Relaxed structures: GaAl5N6

In GaAl5N6, every Al atom was replaced by Sc or In. Each began in the structure of GaAl5N6, and the atoms and the lattice relaxed within its symmetry.

GaAl5N6 (P-6m2), unstable to distortion according to a learned potential, relaxed in PBEsol (VASP):
{"group": "P-6m2", "cell": {"a": 3.302, "c": 12.724}, "sites": [["Al", "1c", "1/3", "2/3", 0], ["Al", "2g", 0, 0, 0.1626], ["Al", "2h", "1/3", "2/3", 0.326], ["Ga", "1b", 0, 0, 0.5], ["N", "1a", 0, 0, 0], ["N", "1d", "1/3", "2/3", 0.5], ["N", "2g", 0, 0, 0.3256], ["N", "2h", "1/3", "2/3", 0.1628]]}

GaIn5N6 (P-6m2), unstable to distortion according to a learned potential, relaxed in PBEsol (VASP):
{"group": "P-6m2", "cell": {"a": 3.696, "c": 14.416}, "sites": [["Ga", "1b", 0, 0, 0.5], ["In", "1c", "1/3", "2/3", 0], ["In", "2g", 0, 0, 0.1709], ["In", "2h", "1/3", "2/3", 0.3418], ["N", "1a", 0, 0, 0], ["N", "1d", "1/3", "2/3", 0.5], ["N", "2g", 0, 0, 0.346], ["N", "2h", "1/3", "2/3", 0.1702]]}
